Relaxed structures: Pd8AuZn2

Films of Pd8AuZn2 were cut with (001) or (100) faces. Each has the bulk's composition, and bare surfaces. Indices refer to the conventional cell of the ordered crystal (C2/m). The in-plane lattice was held at the bulk's, and all atoms relaxed.

Pd8AuZn2 (C2/m), relaxed in PBEsol:
{"group": "C2/m", "cell": {"a": 13.777, "b": 3.91, "c": 6.212, "beta": 107.58}, "sites": [["Au", "2a", 0, 0, 0], ["Pd", "4i", 0.0467, 0.5, 0.7261], ["Pd", "4i", 0.0986, 0, 0.4645], ["Pd", "4i", 0.1448, 0.5, 0.2026], ["Pd", "4i", 0.1823, 0, 0.9163], ["Zn", "4i", 0.225, 0.5, 0.6465]]}

The (001) surface of Pd8AuZn2 (C2/m), 11.8 Å film, relaxed in r2SCAN:
22
Lattice="3.9558 0 0 -1.9779 6.9115 0 0 0 24.4225" pbc="T T F"
Pd 1.978 4.563 6.602
Zn 1.978 1.952 7.211
Pd 0 6.224 7.56
Pd 0 3.451 8.043
Pd 0 0.815 8.577
Au 1.978 5.087 9.27
Pd 1.978 2.375 9.725
Pd 0 6.697 10.438
Pd 0 3.883 10.877
Zn 0 1.267 11.296
Pd 1.978 5.556 12.01
Pd 1.978 2.618 12.412
Zn 0 6.907 13.127
Pd 0 4.292 13.545
Pd 0 1.477 13.985
Pd 1.978 5.8 14.697
Au 1.978 3.087 15.152
Pd 1.978 0.448 15.845
Pd 0 4.724 16.379
Pd 0 1.951 16.862
Zn 1.978 6.223 17.211
Pd 1.978 3.611 17.82

The (001) surface of Pd8AuZn2 (C2/m), 11.8 Å film, relaxed in PBEsol:
22
Lattice="3.91 0 0 -1.955 6.8886 0 0 0 24.4225" pbc="T T F"
Pd 1.955 4.505 6.647
Zn 1.955 1.893 7.24
Pd 0 6.139 7.61
Pd 0 3.4 8.088
Pd 0 0.772 8.614
Au 1.955 5.031 9.292
Pd 1.955 2.335 9.753
Pd 0 6.64 10.433
Pd 0 3.855 10.889
Zn 0 1.244 11.311
Pd 1.955 5.516 12.004
Pd 1.955 2.632 12.419
Zn 1.955 0.015 13.111
Pd 0 4.293 13.534
Pd 0 1.508 13.99
Pd 1.955 5.812 14.669
Au 1.955 3.116 15.131
Pd 1.955 0.487 15.808
Pd 0 4.748 16.334
Pd 0 2.008 16.813
Zn 1.955 6.255 17.183
Pd 1.955 3.642 17.776

The (100) surface of Pd8AuZn2 (C2/m), 13.1 Å film, relaxed in r2SCAN:
22
Lattice="3.9558 0 0 0 6.2899 0 0 0 25.4773" pbc="T T F"
Zn 0 5.233 6.734
Pd 1.978 0.718 6.998
Pd 0 2.699 7.515
Pd 1.978 4.549 8.183
Pd 0 0.197 8.893
Au 1.978 2.07 9.418
Pd 0 3.999 10.054
Pd 1.978 5.892 10.808
Pd 0 1.427 11.395
Pd 1.978 3.378 11.835
Zn 0 5.254 12.389
Zn 1.978 1.068 13.088
Pd 0 2.944 13.642
Pd 1.978 4.895 14.082
Pd 0 0.43 14.669
Pd 1.978 2.323 15.423
Au 0 4.252 16.059
Pd 1.978 6.125 16.585
Pd 0 1.773 17.294
Pd 1.978 3.623 17.962
Pd 0 5.604 18.479
Zn 1.978 1.089 18.744

The (100) surface of Pd8AuZn2 (C2/m), 13.1 Å film, relaxed in PBEsol:
22
Lattice="3.91 0 0 0 6.2119 0 0 0 25.4773" pbc="T T F"
Zn 0 5.206 6.701
Pd 1.955 0.769 7.022
Pd 0 2.693 7.533
Pd 1.955 4.529 8.183
Pd 0 0.221 8.883
Au 1.955 2.081 9.429
Pd 0 3.976 10.052
Pd 1.955 5.838 10.779
Pd 0 1.434 11.371
Pd 1.955 3.357 11.839
Zn 0 5.201 12.397
Zn 1.955 1.043 13.081
Pd 0 2.887 13.638
Pd 1.955 4.81 14.107
Pd 0 0.405 14.699
Pd 1.955 2.267 15.425
Au 0 4.162 16.048
Pd 1.955 6.022 16.595
Pd 0 1.715 17.294
Pd 1.955 3.55 17.944
Pd 0 5.474 18.455
Zn 1.955 1.037 18.776
